Relaxed structures: Ta2WMoP4

A uniaxial stress strained Ta2WMoP4 along [100]. Positive strain is tensile. Indices refer to the conventional cell of the ordered crystal (Pmm2). On the hexagonal axes of the simpler crystal in which Mo and W aren't told apart, [100] is of the type <11-20>. The atoms and the rest of the lattice relaxed, so that the only stress is the imposed one.

Ta2WMoP4 (Pmm2), relaxed in PBEsol (VASP):
{"group": "Pmm2", "cell": {"a": 3.243, "b": 6.503, "c": 5.622}, "sites": [["Mo", "1a", 0, 0, 0.9996], ["P", "2g", 0, 0.2432, 0.3327], ["P", "2h", 0.5, 0.2441, 0.8338], ["Ta", "1b", 0, 0.5, 0.9995], ["Ta", "1d", 0.5, 0.5, 0.5006], ["W", "1c", 0.5, 0, 0.5006]]}

Ta2WMoP4 (Pmm2), -1% uniaxial strain along [100], relaxed in r2SCAN (VASP):
{"group": "Pmm2", "cell": {"a": 3.241, "b": 6.52, "c": 5.689}, "sites": [["Mo", "1a", 0, 0, 0.9999], ["P", "2g", 0, 0.2428, 0.3324], ["P", "2h", 0.5, 0.2441, 0.8328], ["Ta", "1b", 0, 0.5, 0.0005], ["Ta", "1d", 0.5, 0.5, 0.5015], ["W", "1c", 0.5, 0, 0.5011]]}

Ta2WMoP4 (Pmm2), -1% uniaxial strain along [100], relaxed in PBEsol (VASP):
{"group": "Pmm2", "cell": {"a": 3.211, "b": 6.522, "c": 5.636}, "sites": [["Mo", "1a", 0, 0, 0], ["P", "2g", 0, 0.2432, 0.332], ["P", "2h", 0.5, 0.244, 0.8331], ["Ta", "1b", 0, 0.5, 0.0005], ["Ta", "1d", 0.5, 0.5, 0.5016], ["W", "1c", 0.5, 0, 0.5011]]}

Ta2WMoP4 (Pmm2), -0.5% uniaxial strain along [100], relaxed in r2SCAN (VASP):
{"group": "Pmm2", "cell": {"a": 3.257, "b": 6.511, "c": 5.681}, "sites": [["Mo", "1a", 0, 0, 0.9997], ["P", "2g", 0, 0.2428, 0.3327], ["P", "2h", 0.5, 0.2442, 0.8331], ["Ta", "1b", 0, 0.5, 0], ["Ta", "1d", 0.5, 0.5, 0.5011], ["W", "1c", 0.5, 0, 0.5009]]}

Ta2WMoP4 (Pmm2), -0.5% uniaxial strain along [100], relaxed in PBEsol (VASP):
{"group": "Pmm2", "cell": {"a": 3.227, "b": 6.513, "c": 5.629}, "sites": [["Mo", "1a", 0, 0, 0.9998], ["P", "2g", 0, 0.2432, 0.3324], ["P", "2h", 0.5, 0.244, 0.8335], ["Ta", "1b", 0, 0.5, 0], ["Ta", "1d", 0.5, 0.5, 0.5011], ["W", "1c", 0.5, 0, 0.5008]]}

Ta2WMoP4 (Pmm2), +0.5% uniaxial strain along [100], relaxed in r2SCAN (VASP):
{"group": "Pmm2", "cell": {"a": 3.29, "b": 6.494, "c": 5.667}, "sites": [["Mo", "1a", 0, 0, 0.9993], ["P", "2g", 0, 0.2429, 0.3334], ["P", "2h", 0.5, 0.2443, 0.8338], ["Ta", "1b", 0, 0.5, 0.999], ["Ta", "1d", 0.5, 0.5, 0.5002], ["W", "1c", 0.5, 0, 0.5004]]}

Ta2WMoP4 (Pmm2), +0.5% uniaxial strain along [100], relaxed in PBEsol (VASP):
{"group": "Pmm2", "cell": {"a": 3.259, "b": 6.494, "c": 5.614}, "sites": [["Mo", "1a", 0, 0, 0.9993], ["P", "2g", 0, 0.2432, 0.3331], ["P", "2h", 0.5, 0.2441, 0.8341], ["Ta", "1b", 0, 0.5, 0.9991], ["Ta", "1d", 0.5, 0.5, 0.5002], ["W", "1c", 0.5, 0, 0.5003]]}

Ta2WMoP4 (Pmm2), +1% uniaxial strain along [100], relaxed in r2SCAN (VASP):
{"group": "Pmm2", "cell": {"a": 3.306, "b": 6.485, "c": 5.659}, "sites": [["Mo", "1a", 0, 0, 0.9991], ["P", "2g", 0, 0.2429, 0.3337], ["P", "2h", 0.5, 0.2443, 0.8341], ["Ta", "1b", 0, 0.5, 0.9985], ["Ta", "1d", 0.5, 0.5, 0.4998], ["W", "1c", 0.5, 0, 0.5002]]}

Ta2WMoP4 (Pmm2), +1% uniaxial strain along [100], relaxed in PBEsol (VASP):
{"group": "Pmm2", "cell": {"a": 3.276, "b": 6.485, "c": 5.607}, "sites": [["Mo", "1a", 0, 0, 0.9991], ["P", "2g", 0, 0.2432, 0.3334], ["P", "2h", 0.5, 0.2441, 0.8345], ["Ta", "1b", 0, 0.5, 0.9986], ["Ta", "1d", 0.5, 0.5, 0.4997], ["W", "1c", 0.5, 0, 0.5]]}

Ta2WMoP4 (Pmm2), +1% uniaxial strain along [100], other dimensions held, relaxed in r2SCAN (VASP):
{"group": "Pmm2", "cell": {"a": 3.306, "b": 6.503, "c": 5.674}, "sites": [["Mo", "1a", 0, 0, 0.9992], ["P", "2g", 0, 0.2428, 0.3336], ["P", "2h", 0.5, 0.2443, 0.8339], ["Ta", "1b", 0, 0.5, 0.9987], ["Ta", "1d", 0.5, 0.5, 0.5], ["W", "1c", 0.5, 0, 0.5003]]}

Ta2WMoP4 (Pmm2), +1% uniaxial strain along [100], other dimensions held, relaxed in PBEsol (VASP):
{"group": "Pmm2", "cell": {"a": 3.276, "b": 6.503, "c": 5.622}, "sites": [["Mo", "1a", 0, 0, 0.9992], ["P", "2g", 0, 0.2431, 0.3333], ["P", "2h", 0.5, 0.2441, 0.8343], ["Ta", "1b", 0, 0.5, 0.9988], ["Ta", "1d", 0.5, 0.5, 0.4999], ["W", "1c", 0.5, 0, 0.5002]]}
